Relaxed structures: ZrTa2C3

One point defect at a time was put into ZrTa2C3: C vacancy (next to 3 Ta and 3 Zr); C vacancy (next to 6 Ta); Ta vacancy. The perfect cell has 24 atoms. Its lattice was held, and the atoms relaxed.

A neutral C vacancy (next to 3 Ta and 3 Zr) in ZrTa2C3 (P-3m1), 24-atom cell, relaxed in PBEsol (GPAW):
{"group": "P3m1", "cell": {"a": 6.377, "c": 7.823}, "sites": [["C", "1a", 0, 0, 0.4979], ["C", "1c", "2/3", "1/3", 0.8266], ["C", "3d", 0.0014, 0.5007, 0.4987], ["C", "3d", 0.1671, 0.3341, 0.8219], ["C", "3d", 0.3344, 0.1672, 0.1774], ["Ta", "1b", "1/3", "2/3", 0.6634], ["Ta", "1c", "2/3", "1/3", 0.334], ["Ta", "3d", 0.161, 0.3219, 0.3428], ["Ta", "3d", 0.3332, 0.1666, 0.6621], ["Zr", "1a", 0, 0, 0.0021], ["Zr", "3d", 0.5025, 0.0051, 0.9963]]}

A neutral C vacancy (next to 6 Ta) in ZrTa2C3 (P-3m1), 24-atom cell, relaxed in PBEsol (GPAW):
{"group": "P-3m1", "cell": {"a": 6.377, "c": 7.823}, "sites": [["C", "2d", "1/3", "2/3", 0.1823], ["C", "3f", 0, 0.5, 0.5], ["C", "6i", 0.1656, 0.3313, 0.8212], ["Ta", "2d", "1/3", "2/3", 0.6601], ["Ta", "6i", 0.171, 0.3419, 0.3354], ["Zr", "1a", 0, 0, 0], ["Zr", "3e", 0, 0.5, 0]]}

A neutral Ta vacancy in ZrTa2C3 (P-3m1), 24-atom cell, relaxed in PBEsol (GPAW):
{"group": "P3m1", "cell": {"a": 6.377, "c": 7.823}, "sites": [["C", "1a", 0, 0, 0.8218], ["C", "1b", "1/3", "2/3", 0.4983], ["C", "1c", "2/3", "1/3", 0.1793], ["C", "3d", 0.1724, 0.3448, 0.1748], ["C", "3d", 0.34, 0.17, 0.5044], ["C", "3d", 0.5004, 0.0009, 0.8225], ["Ta", "1c", "2/3", "1/3", 0.6692], ["Ta", "3d", 0.0037, 0.5019, 0.3349], ["Ta", "3d", 0.1633, 0.3266, 0.6558], ["Zr", "1b", "1/3", "2/3", 0.9926], ["Zr", "3d", 0.33, 0.165, 0.0077]]}
